Computed properties of Fe2I5Br (Cm)

This crystal was derived from RuI3 (C2/m) by replacing Ru by Ir, then replacing 16.7% of the I by Br in an ordered pattern, then replacing Ir by Fe.

Method
We optimised the atoms and lattice with plane-wave r2SCAN+rVV10, keeping the symmetry. We then ran the hybrid HSE06 on the result. For comparison we relaxed it with rVV10.

Computing times, on virtual CPUs of a shared AMD EPYC server
Method | k-points | One run
r2SCAN+rVV10 | 7×7×6 | 3.3 min on 4 CPUs
rVV10 | 7×7×6 | 3.6 min on 2 CPUs
r2SCAN | 7×7×6 | 2.5 min on 2 CPUs
HSE06 | 3×3×3 | 2.4 min on 2 CPUs
One run is the wall time to compute the 8-atom cell from scratch, at fixed geometry with those k-points, plus any analysis of its bands, orbitals and charges, which differs between methods. Semilocal runs correct the energies, forces and stresses of HSE06 for a coarse k-mesh, and a single run's time leaves them out.

Spin-orbit coupling is left out of the properties listed below, though the crystal holds I. The formation energy's elemental references include the Br2 molecule and the I2 molecule. The HSE06 k-mesh is coarse, which can put its gap about 0.05 eV off. Bulk Fe2I5Br was computed with parallel spins. At its relaxed geometry under rVV10, the lower of two antiparallel starts ends within 15 meV per magnetic atom, so the true order is left open. That test may not hold for r2SCAN+rVV10, which finds much larger moments. A review of the runs doubts the volume per atom, band gap, spin moment per atom and formation energy from rVV10, as the run may have ended in a false, metastable or unconverged electronic or spin state.

Properties
Method | Band gap (eV) | Formation energy (eV/atom) | Spin moment per atom (μB) | Volume per atom (Å³)
r2SCAN+rVV10 | 0.54 | −0.635 | 1.25 | 34.07
HSE06 | 1.38 | n/a | 1.25 | n/a
rVV10 | 0.20 | n/a | 0.25 | n/a

In r2SCAN+rVV10 the valence edge is mainly I p; the conduction edge is mainly Fe d. PBEsol+DMFT in the program w2dynamics has no result, as it moved more charge than its fixed density allows.

Structure
The crystal is monoclinic (Cm). Its primitive cell in fractional coordinates:
a, b, c = 6.841, 6.841, 7.054 Å; α, β, γ = 99.68°, 99.68°, 118.96°
Fe 0.84 0.1665 0.0034
Fe 0.1665 0.84 0.0034
Br 0.2046 0.2046 0.2198
I 0.7661 0.7661 0.7527
I 0.0791 0.4235 0.7674
I 0.9366 0.5837 0.2429
I 0.5837 0.9366 0.2429
I 0.4235 0.0791 0.7674